Hexagonal In2SeS from first principles

In2SeS was derived from Ga2SeS (P-6m2; itself made from GaS by substitution) by replacing Ga by In.

Our DFT code relaxed the cell in PBE+D3(BJ), with our DFT code's soft PAW datasets, plane waves to 420 eV, Gaussian smearing of 0.02 eV. That geometry also served for G0W0@PBE (VASP). A copy was also relaxed with the machine-learned potential SevenNet-0+D3(BJ).

Computing times, on virtual CPUs of a shared Intel Xeon (Granite Rapids) server
Method | k-points | One run
PBE+D3(BJ) (our DFT code) | 7×7×2 | 60 s on 1 CPU
r2SCAN+D4 (our DFT code) | 7×7×2 | 51 s on 1 CPU
HSE06@PBE (GPAW) | 4×4×1 | not given
G0W0@PBE (VASP) | 3×3×1 | not given
SevenNet-0+D3(BJ) | n/a | under 1 s on 1 CPU
One run is the wall time to compute the 8-atom cell from scratch, at fixed geometry with those k-points, plus any analysis of its bands, orbitals and charges, which differs between methods.

The G0W0@PBE gap is rough, as its k-mesh is coarse. The formation energy's elemental references include the S8 molecule. A review of the runs doubts the band gap from G0W0@PBE (VASP), as the k-mesh, or the interpolation on it, may be too coarse.

The crystal is hexagonal (P-6m2). Its primitive cell in extended XYZ format, in Å:
8
Lattice="3.9569 0 0 -1.9785 3.4268 0 0 0 16.4726" pbc="T T T"
S 0 2.285 2.539
S 0 2.285 13.933
In 0 0 1.401
In 0 2.285 9.631
In 0 2.285 6.842
In 0 0 15.072
Se 0 0 10.957
Se 0 0 5.516

At 0 K, PBE+D3(BJ) finds no imaginary vibration at the zone centre, though r2SCAN+D4 in our DFT code finds a vibration that is very soft or unstable.

Property | Method and value
Band gap (eV) | PBE+D3(BJ) gives 0.50, G0W0@PBE gives 1.08
Formation energy (eV/atom) | PBE+D3(BJ) gives −0.532, SevenNet-0+D3(BJ) gives −0.547
Volume per atom (Å³) | PBE+D3(BJ) gives 27.92, SevenNet-0+D3(BJ) gives 28.04
Bulk modulus (GPa) | PBE+D3(BJ) gives 28, SevenNet-0+D3(BJ) gives 36
Harmonic-mean electron mass (m_e) | PBE+D3(BJ) gives 0.102
Harmonic-mean hole mass (m_e) | PBE+D3(BJ) gives 0.17

In PBE+D3(BJ) the gap is direct; the valence edge is mainly Se p and S p. r2SCAN+D4 in our DFT code disagrees on the formation energy, giving −0.708 eV/atom.